Relaxed structures: V2SiO5

In V2SiO5, one Si atom in 4 was replaced by Al or Ge. All runs used one cell of 32 atoms, in which the atoms and the lattice relaxed.

V2SiO5 (I41/amd), spin-polarized, relaxed in PBEsol:
{"group": "I4_1/amd", "origin": 2, "cell": {"a": 5.322, "c": 12.371}, "sites": [["O", "4b", 0, 0.25, 0.375], ["O", "16h", 0, 0.0071, 0.1956], ["Si", "4a", 0, 0.25, 0.875], ["V", "8d", 0, 0, 0.5]]}

V2SiO5 (I41/amd), spin-polarized, relaxed in r2SCAN+D3(BJ):
{"group": "I4_1/amd", "origin": 2, "cell": {"a": 5.353, "c": 12.369}, "sites": [["O", "4a", 0, 0.25, 0.875], ["O", "16h", 0, 0.0071, 0.694], ["Si", "4b", 0, 0.25, 0.375], ["V", "8c", 0, 0, 0]]}

V2SiO5 (started in I41/amd), spin-polarized, relaxed in HSE06:
{"group": "Fddd", "origin": 2, "cell": {"a": 7.609, "b": 7.612, "c": 12.361}, "sites": [["O", "8b", 0.125, 0.125, 0.625], ["O", "32h", 0.0035, 0.0035, 0.806], ["Si", "8a", 0.125, 0.125, 0.125], ["V", "16d", 0, 0, 0.5]]}

V2SiO5 (started in I41/amd), spin-polarized, relaxed in HISS:
{"group": "Fddd", "origin": 2, "cell": {"a": 7.597, "b": 7.6, "c": 12.309}, "sites": [["O", "8b", 0.125, 0.125, 0.625], ["O", "32h", 0.0029, 0.0029, 0.8057], ["Si", "8a", 0.125, 0.125, 0.125], ["V", "16d", 0, 0, 0.5]]}

Al substituting for Si in V2SiO5 (I41/amd), 1 in 4, spin-polarized, relaxed in r2SCAN:
{"group": "C222", "cell": {"a": 7.603, "b": 12.451, "c": 7.582}, "sites": [["Al", "2a", 0, 0, 0], ["O", "2b", 0, 0.5, 0], ["O", "2d", 0, 0, 0.5], ["O", "4k", 0.25, 0.25, 0.2554], ["O", "8l", 0.1214, 0.3188, 0.8784], ["O", "8l", 0.1232, 0.1795, 0.6223], ["O", "8l", 0.1256, 0.4289, 0.3742], ["O", "8l", 0.138, 0.0719, 0.1389], ["Si", "2c", 0, 0.5, 0.5], ["Si", "4k", 0.25, 0.25, 0.75], ["V", "8l", 0.1242, 0.3749, 0.1274], ["V", "8l", 0.1267, 0.1247, 0.3755]]}

Al substituting for Si in V2SiO5 (I41/amd), 1 in 4, spin-polarized, relaxed in PBEsol:
{"group": "C222", "cell": {"a": 7.547, "b": 12.412, "c": 7.548}, "sites": [["Al", "2a", 0, 0, 0], ["O", "2b", 0, 0.5, 0], ["O", "2d", 0, 0, 0.5], ["O", "4k", 0.25, 0.25, 0.2554], ["O", "8l", 0.1214, 0.179, 0.6234], ["O", "8l", 0.1228, 0.3212, 0.8791], ["O", "8l", 0.1269, 0.428, 0.3734], ["O", "8l", 0.1377, 0.0739, 0.1381], ["Si", "2c", 0, 0.5, 0.5], ["Si", "4k", 0.25, 0.25, 0.7509], ["V", "8l", 0.1246, 0.375, 0.126], ["V", "8l", 0.1256, 0.1252, 0.3758]]}

Al substituting for Si in V2SiO5 (I41/amd), 1 in 4, spin-polarized, relaxed in r2SCAN+D3(BJ):
{"group": "C222", "cell": {"a": 7.599, "b": 12.397, "c": 7.562}, "sites": [["Al", "2a", 0, 0, 0], ["O", "2b", 0, 0.5, 0], ["O", "2d", 0, 0, 0.5], ["O", "4k", 0.25, 0.25, 0.2562], ["O", "8l", 0.1212, 0.3186, 0.8789], ["O", "8l", 0.1236, 0.179, 0.6225], ["O", "8l", 0.1256, 0.4288, 0.3742], ["O", "8l", 0.1373, 0.072, 0.1391], ["Si", "2c", 0, 0.5, 0.5], ["Si", "4k", 0.25, 0.25, 0.7503], ["V", "8l", 0.124, 0.375, 0.1275], ["V", "8l", 0.1265, 0.1248, 0.3753]]}

Al substituting for Si in V2SiO5 (I41/amd), 1 in 4, spin-polarized, relaxed in HSE06:
{"group": "C222", "cell": {"a": 7.636, "b": 12.421, "c": 7.583}, "sites": [["Al", "2a", 0, 0, 0], ["O", "2b", 0, 0.5, 0], ["O", "2d", 0, 0, 0.5], ["O", "4k", 0.25, 0.25, 0.2609], ["O", "8l", 0.1219, 0.3192, 0.8788], ["O", "8l", 0.1232, 0.1798, 0.6222], ["O", "8l", 0.1266, 0.4289, 0.3753], ["O", "8l", 0.1353, 0.0726, 0.1414], ["Si", "2c", 0, 0.5, 0.5], ["Si", "4k", 0.25, 0.25, 0.7515], ["V", "8l", 0.1241, 0.3755, 0.1292], ["V", "8l", 0.1252, 0.1253, 0.3763]]}

Ge substituting for Si in V2SiO5 (I41/amd), 1 in 4, spin-polarized, relaxed in r2SCAN:
{"group": "C222", "cell": {"a": 7.64, "b": 12.44, "c": 7.636}, "sites": [["Ge", "2a", 0, 0, 0], ["O", "2b", 0, 0.5, 0], ["O", "2d", 0, 0, 0.5], ["O", "4k", 0.25, 0.25, 0.2541], ["O", "8l", 0.1211, 0.1815, 0.6233], ["O", "8l", 0.1225, 0.3184, 0.8798], ["O", "8l", 0.1264, 0.4298, 0.3737], ["O", "8l", 0.1375, 0.0707, 0.1378], ["Si", "2c", 0, 0.5, 0.5], ["Si", "4k", 0.25, 0.25, 0.7508], ["V", "8l", 0.1212, 0.374, 0.128], ["V", "8l", 0.1276, 0.1258, 0.3793]]}

Ge substituting for Si in V2SiO5 (I41/amd), 1 in 4, spin-polarized, relaxed in PBEsol:
{"group": "C222", "cell": {"a": 7.581, "b": 12.401, "c": 7.582}, "sites": [["Ge", "2a", 0, 0, 0], ["O", "2b", 0, 0.5, 0], ["O", "2d", 0, 0, 0.5], ["O", "4k", 0.25, 0.25, 0.2543], ["O", "8l", 0.1207, 0.18, 0.6247], ["O", "8l", 0.1237, 0.3208, 0.8803], ["O", "8l", 0.1273, 0.4285, 0.3732], ["O", "8l", 0.1371, 0.0738, 0.1377], ["Si", "2c", 0, 0.5, 0.5], ["Si", "4k", 0.25, 0.25, 0.7518], ["V", "8l", 0.1206, 0.3742, 0.1269], ["V", "8l", 0.1261, 0.1262, 0.3802]]}

Ge substituting for Si in V2SiO5 (I41/amd), 1 in 4, spin-polarized, relaxed in r2SCAN+D3(BJ):
{"group": "C222", "cell": {"a": 7.625, "b": 12.389, "c": 7.626}, "sites": [["Ge", "2a", 0, 0, 0], ["O", "2b", 0, 0.5, 0], ["O", "2d", 0, 0, 0.5], ["O", "4k", 0.25, 0.25, 0.2541], ["O", "8l", 0.1209, 0.1815, 0.6235], ["O", "8l", 0.1225, 0.3185, 0.88], ["O", "8l", 0.1264, 0.4297, 0.3737], ["O", "8l", 0.1376, 0.0707, 0.1377], ["Si", "2c", 0, 0.5, 0.5], ["Si", "4k", 0.25, 0.25, 0.7509], ["V", "8l", 0.1212, 0.3741, 0.1281], ["V", "8l", 0.1275, 0.1258, 0.3793]]}

Ge substituting for Si in V2SiO5 (I41/amd), 1 in 4, spin-polarized, relaxed in HSE06:
{"group": "C222", "cell": {"a": 7.665, "b": 12.387, "c": 7.661}, "sites": [["Ge", "2a", 0, 0, 0], ["O", "2b", 0, 0.5, 0], ["O", "2d", 0, 0, 0.5], ["O", "4k", 0.25, 0.25, 0.2547], ["O", "8l", 0.1212, 0.1813, 0.6234], ["O", "8l", 0.1225, 0.3186, 0.8797], ["O", "8l", 0.1263, 0.4297, 0.3736], ["O", "8l", 0.1373, 0.071, 0.1373], ["Si", "2c", 0, 0.5, 0.5], ["Si", "4k", 0.25, 0.25, 0.7508], ["V", "8l", 0.1214, 0.3741, 0.1282], ["V", "8l", 0.1277, 0.1259, 0.3792]]}

Ge substituting for Si in V2SiO5 (I41/amd), 1 in 4, spin-polarized, relaxed in HISS:
{"group": "C222", "cell": {"a": 7.649, "b": 12.343, "c": 7.646}, "sites": [["Ge", "2a", 0, 0, 0], ["O", "2b", 0, 0.5, 0], ["O", "2d", 0, 0, 0.5], ["O", "4k", 0.25, 0.25, 0.2548], ["O", "8l", 0.1218, 0.181, 0.6239], ["O", "8l", 0.1231, 0.319, 0.879], ["O", "8l", 0.1258, 0.4296, 0.374], ["O", "8l", 0.1361, 0.0718, 0.136], ["Si", "2c", 0, 0.5, 0.5], ["Si", "4k", 0.25, 0.25, 0.7507], ["V", "8l", 0.1215, 0.3741, 0.1281], ["V", "8l", 0.1276, 0.1259, 0.379]]}
